Relaxed structures: NiAg2Cu4

One point defect at a time was put into NiAg2Cu4: Ni vacancy; Cu-on-Ni antisite; Ni-on-Cu antisite (next to 12 Cu and 1 Ni). The perfect cell has 35 atoms. Its lattice was held, and the atoms relaxed.

NiAg2Cu4 (I4mm), relaxed in r2SCAN:
{"group": "I4mm", "cell": {"a": 2.791, "c": 23.268}, "sites": [["Ag", "2a", 0, 0, 0.1526], ["Ag", "2a", 0, 0, 0.5594], ["Cu", "2a", 0, 0, 0.2962], ["Cu", "2a", 0, 0, 0.7322], ["Cu", "2a", 0, 0, 0.859], ["Cu", "2a", 0, 0, 0.9807], ["Ni", "2a", 0, 0, 0.4198]]}

A neutral Ni vacancy in NiAg2Cu4 (I4mm), 35-atom cell, relaxed in r2SCAN:
{"group": "I4", "cell": {"a": 6.242, "c": 23.268}, "sites": [["Ag", "2a", 0, 0, 0.2483], ["Ag", "2a", 0, 0, 0.8381], ["Ag", "8c", 0.0975, 0.3021, 0.3438], ["Ag", "8c", 0.101, 0.301, 0.7476], ["Cu", "2a", 0, 0, 0.1077], ["Cu", "2a", 0, 0, 0.4204], ["Cu", "2a", 0, 0, 0.5412], ["Cu", "2a", 0, 0, 0.6644], ["Cu", "8c", 0.0961, 0.3091, 0.6003], ["Cu", "8c", 0.0985, 0.2719, 0.9237], ["Cu", "8c", 0.0999, 0.2737, 0.0369], ["Cu", "8c", 0.1059, 0.3029, 0.1674], ["Ni", "8c", 0.0801, 0.305, 0.4803]]}

A neutral Ni vacancy in NiAg2Cu4 (I4mm), 35-atom cell, relaxed in PBEsol:
{"group": "I4", "cell": {"a": 6.178, "c": 23.309}, "sites": [["Ag", "2a", 0, 0, 0.2491], ["Ag", "2a", 0, 0, 0.8378], ["Ag", "8c", 0.0978, 0.3022, 0.3429], ["Ag", "8c", 0.1009, 0.3008, 0.7484], ["Cu", "2a", 0, 0, 0.1078], ["Cu", "2a", 0, 0, 0.4185], ["Cu", "2a", 0, 0, 0.5417], ["Cu", "2a", 0, 0, 0.6659], ["Cu", "8c", 0.0967, 0.3091, 0.6011], ["Cu", "8c", 0.0978, 0.2741, 0.9224], ["Cu", "8c", 0.0992, 0.2746, 0.0366], ["Cu", "8c", 0.1054, 0.3025, 0.1688], ["Ni", "8c", 0.0806, 0.3028, 0.4797]]}

A neutral Cu-on-Ni antisite in NiAg2Cu4 (I4mm), 35-atom cell, relaxed in r2SCAN:
{"group": "I4", "cell": {"a": 6.242, "c": 23.268}, "sites": [["Ag", "2a", 0, 0, 0.2473], ["Ag", "2a", 0, 0, 0.8404], ["Ag", "8c", 0.1001, 0.3, 0.7473], ["Ag", "8c", 0.1005, 0.2999, 0.34], ["Cu", "2a", 0, 0, 0.1044], ["Cu", "2a", 0, 0, 0.4186], ["Cu", "2a", 0, 0, 0.5416], ["Cu", "2a", 0, 0, 0.668], ["Cu", "2a", 0, 0, 0.9798], ["Cu", "8c", 0.1001, 0.3013, 0.0414], ["Cu", "8c", 0.1001, 0.3003, 0.168], ["Cu", "8c", 0.1005, 0.3022, 0.9187], ["Cu", "8c", 0.1005, 0.2999, 0.6043], ["Ni", "8c", 0.0991, 0.299, 0.4802]]}

A neutral Cu-on-Ni antisite in NiAg2Cu4 (I4mm), 35-atom cell, relaxed in PBEsol:
{"group": "I4", "cell": {"a": 6.178, "c": 23.309}, "sites": [["Ag", "2a", 0, 0, 0.248], ["Ag", "2a", 0, 0, 0.8396], ["Ag", "8c", 0.1001, 0.3, 0.748], ["Ag", "8c", 0.1003, 0.3, 0.3393], ["Cu", "2a", 0, 0, 0.1051], ["Cu", "2a", 0, 0, 0.4172], ["Cu", "2a", 0, 0, 0.5416], ["Cu", "2a", 0, 0, 0.6693], ["Cu", "2a", 0, 0, 0.9793], ["Cu", "8c", 0.1001, 0.3002, 0.1694], ["Cu", "8c", 0.1002, 0.3011, 0.0414], ["Cu", "8c", 0.1004, 0.3, 0.605], ["Cu", "8c", 0.1005, 0.3019, 0.9174], ["Ni", "8c", 0.0989, 0.299, 0.4796]]}

A neutral Ni-on-Cu antisite (next to 12 Cu and 1 Ni) in NiAg2Cu4 (I4mm), 35-atom cell, relaxed in r2SCAN:
{"group": "I4", "cell": {"a": 6.242, "c": 23.268}, "sites": [["Ag", "2a", 0, 0, 0.2475], ["Ag", "2a", 0, 0, 0.8402], ["Ag", "8c", 0.0997, 0.3003, 0.7468], ["Ag", "8c", 0.1, 0.3001, 0.3406], ["Cu", "2a", 0, 0, 0.4195], ["Cu", "2a", 0, 0, 0.5414], ["Cu", "2a", 0, 0, 0.6674], ["Cu", "8c", 0.0993, 0.297, 0.1672], ["Cu", "8c", 0.0997, 0.2992, 0.9195], ["Cu", "8c", 0.1001, 0.2992, 0.0414], ["Cu", "8c", 0.101, 0.3009, 0.6039], ["Ni", "2a", 0, 0, 0.1036], ["Ni", "2a", 0, 0, 0.9809], ["Ni", "8c", 0.0994, 0.3001, 0.4805]]}

A neutral Ni-on-Cu antisite (next to 12 Cu and 1 Ni) in NiAg2Cu4 (I4mm), 35-atom cell, relaxed in PBEsol:
{"group": "I4", "cell": {"a": 6.178, "c": 23.309}, "sites": [["Ag", "2a", 0, 0, 0.2482], ["Ag", "2a", 0, 0, 0.8395], ["Ag", "8c", 0.0998, 0.3002, 0.7476], ["Ag", "8c", 0.1, 0.3001, 0.3397], ["Cu", "2a", 0, 0, 0.418], ["Cu", "2a", 0, 0, 0.5414], ["Cu", "2a", 0, 0, 0.6687], ["Cu", "8c", 0.0994, 0.2975, 0.1687], ["Cu", "8c", 0.0998, 0.2994, 0.9181], ["Cu", "8c", 0.1, 0.2991, 0.0414], ["Cu", "8c", 0.1013, 0.3009, 0.6046], ["Ni", "2a", 0, 0, 0.1045], ["Ni", "2a", 0, 0, 0.9801], ["Ni", "8c", 0.0994, 0.3, 0.4798]]}
